Computed properties of SrCuO6Br (P312)

This crystal was derived from SrCuO6I (P312) by replacing I by Br.

How was it computed?
The geometry is from HSE06 (our DFT code, 420 eV cutoff) under symmetry constraints. Single-point runs followed with PBEsol+SOC (VASP). Values from r2SCAN (our DFT code) follow a separate relaxation.

Computing times, on virtual CPUs of a shared AMD EPYC server
Method | k-points | One run
HSE06 (our DFT code) | 6×6×5 | 3 min on 4 CPUs
r2SCAN (our DFT code) | 6×6×5 | 71 s on 1 CPU
PBEsol+SOC (VASP) | 6×6×5 | not given
SCAN (VASP) | 6×6×5 | not given
HLE17 (VASP) | 6×6×5 | not given
r2SCANh (our DFT code) | 3×3×3 | 97 s on 1 CPU
PBEsol+DMFT (w2dynamics) | 10×10×8 | not given
One run is the wall time to compute the 9-atom cell from scratch, at fixed geometry with those k-points, plus any analysis of its bands, orbitals and charges, which differs between methods. Semilocal runs correct the energies, forces and stresses of r2SCANh (our DFT code) for a coarse k-mesh, and a single run's time leaves them out. DMFT's k-points and times are for primitive cells, which can have fewer atoms, and one run covers its bands and all the iterations of its loop.

The formation energy's elemental references include the Br2 molecule. Bulk SrCuO6Br was computed with parallel spins. At its relaxed geometry under PBEsol, the lower of two antiparallel starts ends within 15 meV per magnetic atom, so the true order is left open. A review of the runs doubts the band gap from PBEsol+DMFT (w2dynamics), as the run may have ended in a false, metastable or unconverged electronic or spin state.

Where are the atoms?
data_SrCuO6Br
_symmetry_space_group_name_H-M 'P312'
_symmetry_Int_Tables_number 149
_cell_length_a 4.97
_cell_length_b 4.97
_cell_length_c 5.359
_cell_angle_alpha 90
_cell_angle_beta 90
_cell_angle_gamma 120
loop_
_atom_site_label
_atom_site_fract_x
_atom_site_fract_y
_atom_site_fract_z
O1 0.6367 0.0297 0.3097
Cu1 0.3333 0.6667 0.5
Sr1 0 0 0
Br1 0.6667 0.3333 0.5

What is known of its stability?
At 0 K, HSE06 finds no imaginary vibration at the zone centre, though PBEsol in the program VASP finds it unstable, with imaginary vibration at the zone centre (down to 100i cm⁻¹).

What does the calculation predict?
Property | HSE06 | r2SCAN | PBEsol+SOC
Band gap (eV) | 2.66 | 1.10 | n/a
Formation energy (eV/atom) | −0.553 | −0.735 | n/a
Spin moment per atom (μB) | 0.22 | 0.22 | 0.00
Volume per atom (Å³) | 12.74 | 12.85 | n/a

In VASP, PBEsol converged to another spin state. Local-orbital AM05 in the program SIESTA disagrees on the band gap, giving 0.00 eV. LDA in the program GPAW disagrees on the band gap, giving 0.28 eV. Dynamical mean-field theory (PBEsol+DMFT in w2dynamics; U = 9.4 eV and J = 0.98 eV on Cu d; a static U of 3 eV on Br p and 8 eV on O p) describes the paramagnet at 600 K. Such results depend on U and J, and a gap is typically 0.6 eV off. The paramagnet is an insulator, whose states are 32% Cu d just below the gap and 71% just above. It has a gap of about 1.8 eV and unscreened d moments of up to 1.5 μB.